Relaxed structures: WO3

Shear strain was applied to WO3 between [110] and [001]. The strain is the decrease of the right angle between them, in hundredths of a radian. Only the atoms relaxed in the strained cells.

WO3 (P-421m), +1.5% shear strain between [110] and [001], relaxed in r2SCAN (VASP):
{"group": "Cm", "cell": {"a": 10.744, "b": 10.744, "c": 3.889, "beta": 90.86}, "sites": [["O", "2a", 0.2453, 0, 0.5096], ["O", "2a", 0.2559, 0.5, 0.5105], ["O", "4b", 0.1219, 0.1273, 0.003], ["O", "4b", 0.1273, 0.3781, 0.9969], ["O", "4b", 0.3726, 0.1219, 0.9948], ["O", "4b", 0.3781, 0.3726, 0.0052], ["O", "4b", 0.4994, 0.2447, 0.4899], ["W", "2a", 0.2323, 0, 0.0539], ["W", "2a", 0.2683, 0.5, 0.0552], ["W", "4b", 0.4998, 0.232, 0.9455]]}

WO3 (P-421m), +1.5% shear strain between [110] and [001], relaxed in PBEsol (VASP):
{"group": "Cm", "cell": {"a": 10.746, "b": 10.746, "c": 3.866, "beta": 90.86}, "sites": [["O", "2a", 0.2459, 0, 0.5108], ["O", "2a", 0.2551, 0.5, 0.5115], ["O", "4b", 0.122, 0.1273, 0.0024], ["O", "4b", 0.1273, 0.378, 0.9975], ["O", "4b", 0.3727, 0.122, 0.9957], ["O", "4b", 0.3781, 0.3727, 0.0045], ["O", "4b", 0.4995, 0.2454, 0.4889], ["W", "2a", 0.2334, 0, 0.0486], ["W", "2a", 0.2671, 0.5, 0.0498], ["W", "4b", 0.4998, 0.2331, 0.9507]]}

WO3 (P-421m), +3% shear strain between [110] and [001], relaxed in r2SCAN (VASP):
{"group": "Cm", "cell": {"a": 10.745, "b": 10.744, "c": 3.89, "beta": 91.72}, "sites": [["O", "2a", 0.246, 0, 0.5091], ["O", "2a", 0.2564, 0.5, 0.5108], ["O", "4b", 0.122, 0.1273, 0.0018], ["O", "4b", 0.1272, 0.3781, 0.9979], ["O", "4b", 0.3727, 0.1219, 0.9937], ["O", "4b", 0.3782, 0.3728, 0.0065], ["O", "4b", 0.4987, 0.2447, 0.49], ["W", "2a", 0.2325, 0, 0.0532], ["W", "2a", 0.2685, 0.5, 0.0556], ["W", "4b", 0.4995, 0.232, 0.9457]]}

WO3 (P-421m), +3% shear strain between [110] and [001], relaxed in PBEsol (VASP):
{"group": "Cm", "cell": {"a": 10.747, "b": 10.746, "c": 3.867, "beta": 91.72}, "sites": [["O", "2a", 0.2464, 0, 0.5103], ["O", "2a", 0.2557, 0.5, 0.5119], ["O", "4b", 0.1219, 0.1272, 0.0013], ["O", "4b", 0.1272, 0.3781, 0.9985], ["O", "4b", 0.3726, 0.122, 0.9948], ["O", "4b", 0.3781, 0.3727, 0.0055], ["O", "4b", 0.4989, 0.2453, 0.4889], ["W", "2a", 0.2336, 0, 0.0477], ["W", "2a", 0.2675, 0.5, 0.0507], ["W", "4b", 0.4997, 0.2331, 0.9508]]}

WO3 (P-421m), +4.5% shear strain between [110] and [001], relaxed in r2SCAN (VASP):
{"group": "Cm", "cell": {"a": 10.746, "b": 10.744, "c": 3.89, "beta": 92.58}, "sites": [["O", "2a", 0.2464, 0, 0.5085], ["O", "2a", 0.2572, 0.5, 0.5113], ["O", "4b", 0.1219, 0.1273, 0.0005], ["O", "4b", 0.1272, 0.3781, 0.999], ["O", "4b", 0.3725, 0.1219, 0.9928], ["O", "4b", 0.3783, 0.3727, 0.0076], ["O", "4b", 0.4981, 0.2445, 0.49], ["W", "2a", 0.2327, 0, 0.0524], ["W", "2a", 0.269, 0.5, 0.0566], ["W", "4b", 0.4993, 0.2319, 0.9455]]}

WO3 (P-421m), +4.5% shear strain between [110] and [001], relaxed in PBEsol (VASP):
{"group": "Cm", "cell": {"a": 10.749, "b": 10.746, "c": 3.867, "beta": 92.58}, "sites": [["O", "2a", 0.2469, 0, 0.5099], ["O", "2a", 0.2563, 0.5, 0.5122], ["O", "4b", 0.122, 0.1273, 0.0001], ["O", "4b", 0.1272, 0.378, 0.9995], ["O", "4b", 0.3726, 0.122, 0.9938], ["O", "4b", 0.3782, 0.3727, 0.0065], ["O", "4b", 0.4984, 0.2452, 0.489], ["W", "2a", 0.2337, 0, 0.0474], ["W", "2a", 0.2677, 0.5, 0.0512], ["W", "4b", 0.4994, 0.2331, 0.9507]]}
